Relaxed structures: Au3Sn2

Films of Au3Sn2 with (010) faces were cut to different thicknesses. Each has the bulk's composition, and bare surfaces. The in-plane lattice was held at the bulk's, and all atoms relaxed.

Au3Sn2 (Fdd2), relaxed in PBEsol (VASP):
{"group": "Fdd2", "cell": {"a": 8.63, "b": 13.897, "c": 6.843}, "sites": [["Au", "8a", 0, 0, 0.003], ["Au", "16b", 0.026, 0.1013, 0.3787], ["Sn", "16b", 0.0661, 0.2058, 0.9236]]}

The (010) surface of Au3Sn2 (Fdd2), 3.5 Å film, relaxed in r2SCAN (VASP):
5
Lattice="5.5568 0.0218 0 -1.2442 5.4157 0 0 0 15.8237" pbc="T T F"
Sn 4.248 0.439 6.626
Au 1.175 0.128 7.588
Au -0.586 2.753 7.912
Au 2.014 3.892 8.235
Sn 2.861 1.54 9.198

The (010) surface of Au3Sn2 (Fdd2), 3.5 Å film, relaxed in PBEsol (VASP):
5
Lattice="5.5059 -0.0007 0 -1.2546 5.361 0 0 0 15.8237" pbc="T T F"
Sn 4.193 0.422 6.618
Au 1.153 0.128 7.598
Au -0.583 2.736 7.912
Au 1.987 3.832 8.226
Sn 2.836 1.498 9.205

The (010) surface of Au3Sn2 (Fdd2), 7.0 Å film, relaxed in r2SCAN (VASP):
10
Lattice="5.5568 0.0218 0 -1.2442 5.4157 0 0 0 19.3027" pbc="T T F"
Sn 5.2 0.122 6.837
Au 1.117 4.808 7.24
Au -0.526 2.579 8.089
Sn 2.255 1.976 8.373
Au 3.2 4.694 9.301
Au 0.422 4.683 10.002
Sn 5.034 1.987 10.929
Au 2.252 2.59 11.214
Au 3.895 4.819 12.063
Sn 2.421 0.111 12.465

The (010) surface of Au3Sn2 (Fdd2), 7.0 Å film, relaxed in PBEsol (VASP):
10
Lattice="5.5059 -0.0007 0 -1.2546 5.361 0 0 0 19.3027" pbc="T T F"
Sn 5.175 0.075 6.886
Au 1.156 4.702 7.227
Au -0.57 2.602 8.074
Sn 2.21 1.924 8.407
Au 3.115 4.675 9.365
Au 0.362 4.675 9.937
Sn 4.963 1.924 10.896
Au 2.183 2.602 11.229
Au 3.909 4.702 12.076
Sn 2.422 0.075 12.417

The (010) surface of Au3Sn2 (Fdd2), 10.4 Å film, relaxed in r2SCAN (VASP):
15
Lattice="5.5568 0.0218 0 -1.2442 5.4157 0 0 0 22.7816" pbc="T T F"
Au 0.563 3.847 7.245
Sn 3.292 4.51 7.321
Sn 1.554 1.241 7.46
Au 4.193 2.058 8.23
Au 1.656 5.403 9.65
Au 0.136 0.204 9.95
Sn 0.23 3.055 10.49
Au 2.819 3.554 11.391
Sn 2.922 0.919 12.292
Au 0.168 0.179 12.832
Au 4.884 2.843 13.131
Au 1.049 4.552 14.552
Sn 0.855 1.796 15.322
Au 3.618 1.425 15.537
Sn 3.642 4.233 15.46

The (010) surface of Au3Sn2 (Fdd2), 10.4 Å film, relaxed in PBEsol (VASP):
15
Lattice="5.5059 -0.0007 0 -1.2546 5.361 0 0 0 22.7816" pbc="T T F"
Au 0.452 3.872 7.323
Sn 3.173 4.505 7.358
Sn 1.478 1.293 7.494
Au 4.098 2.049 8.27
Au 2.83 0.002 9.674
Au 0.094 0.2 9.961
Sn 0.226 3.007 10.487
Au 2.807 3.539 11.391
Sn 2.876 0.905 12.295
Au 0.173 0.137 12.821
Au -0.643 2.756 13.107
Au 1.061 4.457 14.512
Sn 0.923 1.733 15.288
Sn 3.664 4.115 15.424
Au 3.667 1.322 15.459
